Crystal record: SrAgIn (Imm2)

The starting structure is a calculated one from the Open Quantum Materials Database.

r2SCAN: meta-GGA DFT (our DFT code), gave the structure
PBEsol: plane-wave DFT (our DFT code), relaxed for itself

Computing times, on virtual CPUs of a shared AMD EPYC server
Method | k-points | One run
r2SCAN (our DFT code) | 9×9×9 | 2.3 min on 1 CPU
PBEsol (our DFT code) | 9×9×9 | 1.7 min on 1 CPU
SCAN (VASP) | 9×9×9 | not given
OFR2 (VASP) | 9×9×9 | not given
HSE06 (our DFT code) | 7×7×7 | 2.8 min on 8 CPUs
HSEsol (our DFT code) | 7×7×7 | 3.2 min on 8 CPUs
One run is the wall time to compute the 6-atom cell from scratch, at fixed geometry with those k-points, plus any analysis of its bands, orbitals and charges, which differs between methods.

The plasma energy is the unscreened one, from the bands' slopes on the Fermi surface, which was sampled on a fine grid of its own, and not on the k-mesh. It is not the plasmon's energy, which is shifted by transitions between bands. Among metals that have been measured, Drude fits to optical data mostly come within 10% of such values for simple and noble metals. They are up to about 40% lower for transition metals and their compounds, and lower still for strongly correlated ones. The mean over directions is a root mean square. The resistivity is only the part that phonons cause in a perfect, ordered crystal, by the Boltzmann equation with harmonic phonons and no thermal expansion. In tests, half of 74 compounds measured 1.1 to 2 times r2SCAN's value, or 1.2 to 2.1 times PBEsol's, in part from their defects. A quarter measured more, carbides often several times as much, and a few about a third less than was computed. The mean over directions is the inverse of the mean conductivity, and is near a polycrystal's value.

{"space_group": "Imm2 (No. 44)", "abc_angstrom": [4.98, 7.992, 8.307], "angles": [90, 90, 90], "sites": [["Sr", "2a", 0, 0, 0.0012], ["Sr", "2b", 0.5, 0, 0.3977], ["Ag", "4d", 0, 0.1965, 0.6146], ["In", "4d", 0, 0.3123, 0.2858]]}

At 0 K, r2SCAN finds no imaginary vibration in a supercell of 48 atoms.

Property | Method and value
Formation energy (eV/atom) | r2SCAN gives −0.461, PBEsol gives −0.407
Volume per atom (Å³) | r2SCAN gives 27.55, PBEsol gives 26.47
Resistivity from phonons at 300 K (mean over directions), in μΩ cm | r2SCAN gives 34.7, PBEsol gives 32.5
Drude plasma energy (mean over directions), in eV | r2SCAN gives 3.50, PBEsol gives 3.45

It has no band gap in r2SCAN. It has none in HSE06 or HSEsol either.